Relaxed structures: RuRhAgAl

In RuRhAgAl, every Rh atom was replaced by Co or Ni. Each began in the structure of RuRhAgAl, and the atoms and the lattice relaxed within its symmetry.

RuCoAgAl (F-43m), spin-polarized, unstable to distortion according to a learned potential, relaxed in PBEsol (GPAW):
{"group": "F-43m", "cell": {"a": 6.016}, "sites": [["Ag", "4c", 0.25, 0.25, 0.25], ["Al", "4d", 0.25, 0.25, 0.75], ["Co", "4a", 0, 0, 0], ["Ru", "4b", 0, 0, 0.5]]}

RuCoAgAl (F-43m), spin-polarized, unstable to distortion according to a learned potential, relaxed in r2SCAN (VASP):
{"group": "F-43m", "cell": {"a": 6.078}, "sites": [["Ag", "4c", 0.25, 0.25, 0.25], ["Al", "4d", 0.25, 0.25, 0.75], ["Co", "4a", 0, 0, 0], ["Ru", "4b", 0, 0, 0.5]]}

RuNiAgAl (F-43m), relaxed in PBEsol (GPAW):
{"group": "F-43m", "cell": {"a": 6.014}, "sites": [["Ag", "4c", 0.25, 0.25, 0.25], ["Al", "4d", 0.25, 0.25, 0.75], ["Ni", "4a", 0, 0, 0], ["Ru", "4b", 0, 0, 0.5]]}

RuNiAgAl (F-43m), relaxed in r2SCAN (VASP):
{"group": "F-43m", "cell": {"a": 6.038}, "sites": [["Ag", "4c", 0.25, 0.25, 0.25], ["Al", "4d", 0.25, 0.25, 0.75], ["Ni", "4a", 0, 0, 0], ["Ru", "4b", 0, 0, 0.5]]}

RuCoAgAl (F-43m), held on the lattice of RuRhAgAl, spin-polarized, relaxed in PBE (VASP):
{"group": "F-43m", "cell": {"a": 6.182}, "sites": [["Ag", "4c", 0.25, 0.25, 0.25], ["Al", "4d", 0.25, 0.25, 0.75], ["Co", "4a", 0, 0, 0], ["Ru", "4b", 0, 0, 0.5]]}

RuCoAgAl (F-43m), held on the lattice of RuRhAgAl, spin-polarized, relaxed in PBEsol (GPAW):
{"group": "F-43m", "cell": {"a": 6.115}, "sites": [["Ag", "4c", 0.25, 0.25, 0.25], ["Al", "4d", 0.25, 0.25, 0.75], ["Co", "4a", 0, 0, 0], ["Ru", "4b", 0, 0, 0.5]]}
